Hexagonal HfTa2AlC2 from first principles

The starting structure is a calculated one, made by putting other elements into a structure from the Materials Project or the Crystallography Open Database and relaxing it with the learned potential PET-OMat.

Structure relaxed by r2SCAN in our DFT code. Relaxed separately: PBEsol (our DFT code), the machine-learned potential MACE-MPA-0 and the hybrid HSE06 (our DFT code).

Computing times, on virtual CPUs of a shared AMD EPYC server
Method | k-points | One run
r2SCAN (our DFT code) | 12×12×2 | 49 s on 1 CPU
r2SCAN (VASP) | 12×12×2 | not given
PBEsol (our DFT code) | 12×12×2 | 35 s on 1 CPU
MS-PBEl (VASP) | 12×12×2 | not given
r2SCAN+SOC (our DFT code) | 12×12×2 | 72 s on 2 CPUs
HSE06 (our DFT code) | 11×11×2 | 46 s on 8 CPUs
MACE-MPA-0 | n/a | under 1 s on 1 CPU
One run is the wall time to compute the 12-atom cell from scratch, at fixed geometry with those k-points, plus any analysis of its bands, orbitals and charges, which differs between methods.

The formation energy's elemental references include diamond-cubic C. HSE06 tends to make a metal's bands too wide and its moments too large, so a GGA is often nearer to measurement. The density of states is a broadened average over interpolated bands, and can be 20% or more from the value at the Fermi level itself. The k-mesh alone can make changes of about 3% in the density of states, so its trend here is hardly resolved.

The crystal is hexagonal (P63/mmc). Its primitive cell in extended XYZ format, in Å:
12
Lattice="3.1458 0 0 -1.5729 2.7244 0 0 0 19.1887" pbc="T T T"
C 0 1.816 11.001
C 1.573 0.908 8.188
C 1.573 0.908 1.407
C 0 1.816 17.782
Al 0 0 4.797
Al 0 0 14.391
Hf 0 0 0
Hf 0 0 9.594
Ta 0 1.816 2.602
Ta 1.573 0.908 16.587
Ta 1.573 0.908 12.196
Ta 0 1.816 6.992

At 0 K, PBEsol finds no imaginary vibration at the zone centre.

Formation energy (eV/atom): r2SCAN gives −0.801, PBEsol gives −0.738, MACE-MPA-0 gives −0.718, HSE06 gives −0.803
Bulk modulus (GPa): PBEsol gives 215, MACE-MPA-0 gives 228, HSE06 gives 220
Density of states within 0.4 eV of E_F (states/eV per atom): r2SCAN gives 0.26, PBEsol gives 0.27, HSE06 gives 0.23
Shear modulus (GPa): PBEsol gives 150, MACE-MPA-0 gives 141, HSE06 gives 161